Relaxed structures: NiAl2B2

In NiAl2B2, a fraction x of the Ni atoms was replaced by Os. Every composition used one cell of 10 atoms with 2 of these sites, and the atoms and the lattice relaxed.

NiOsAl4B4 (P4/m), relaxed in PBEsol (VASP):
{"group": "P4/m", "cell": {"a": 5.588, "c": 3.222}, "sites": [["Al", "4k", 0.1861, 0.6776, 0.5], ["B", "4j", 0.1118, 0.3925, 0], ["Ni", "1c", 0.5, 0.5, 0], ["Os", "1a", 0, 0, 0]]}
